Relaxed structures: IrAl

Hydrostatic pressure was applied to IrAl. The atoms and the lattice relaxed at each pressure.

IrAl (Pm-3m), at 1.5 GPa, relaxed in r2SCAN (VASP):
{"group": "Pm-3m", "cell": {"a": 2.988}, "sites": [["Al", "1a", 0, 0, 0], ["Ir", "1b", 0.5, 0.5, 0.5]]}

IrAl (Pm-3m), at 1.5 GPa, relaxed in PBEsol (GPAW):
{"group": "Pm-3m", "cell": {"a": 2.987}, "sites": [["Al", "1a", 0, 0, 0], ["Ir", "1b", 0.5, 0.5, 0.5]]}

IrAl (Pm-3m), at 1.5 GPa, relaxed in revTPSS (VASP):
{"group": "Pm-3m", "cell": {"a": 2.984}, "sites": [["Al", "1a", 0, 0, 0], ["Ir", "1b", 0.5, 0.5, 0.5]]}

IrAl (Pm-3m), at 1.5 GPa, relaxed in LDA (SIESTA):
{"group": "Pm-3m", "cell": {"a": 2.966}, "sites": [["Al", "1a", 0, 0, 0], ["Ir", "1b", 0.5, 0.5, 0.5]]}

IrAl (Pm-3m), at 3 GPa, relaxed in r2SCAN (VASP):
{"group": "Pm-3m", "cell": {"a": 2.983}, "sites": [["Al", "1a", 0, 0, 0], ["Ir", "1b", 0.5, 0.5, 0.5]]}

IrAl (Pm-3m), at 3 GPa, relaxed in PBEsol (GPAW):
{"group": "Pm-3m", "cell": {"a": 2.981}, "sites": [["Al", "1a", 0, 0, 0], ["Ir", "1b", 0.5, 0.5, 0.5]]}

IrAl (Pm-3m), at 3 GPa, relaxed in revTPSS (VASP):
{"group": "Pm-3m", "cell": {"a": 2.978}, "sites": [["Al", "1a", 0, 0, 0], ["Ir", "1b", 0.5, 0.5, 0.5]]}

IrAl (Pm-3m), at 3 GPa, relaxed in LDA (SIESTA):
{"group": "Pm-3m", "cell": {"a": 2.961}, "sites": [["Al", "1a", 0, 0, 0], ["Ir", "1b", 0.5, 0.5, 0.5]]}

IrAl (Pm-3m), at 6 GPa, relaxed in r2SCAN (VASP):
{"group": "Pm-3m", "cell": {"a": 2.972}, "sites": [["Al", "1a", 0, 0, 0], ["Ir", "1b", 0.5, 0.5, 0.5]]}

IrAl (Pm-3m), at 6 GPa, relaxed in revTPSS (VASP):
{"group": "Pm-3m", "cell": {"a": 2.967}, "sites": [["Al", "1a", 0, 0, 0], ["Ir", "1b", 0.5, 0.5, 0.5]]}
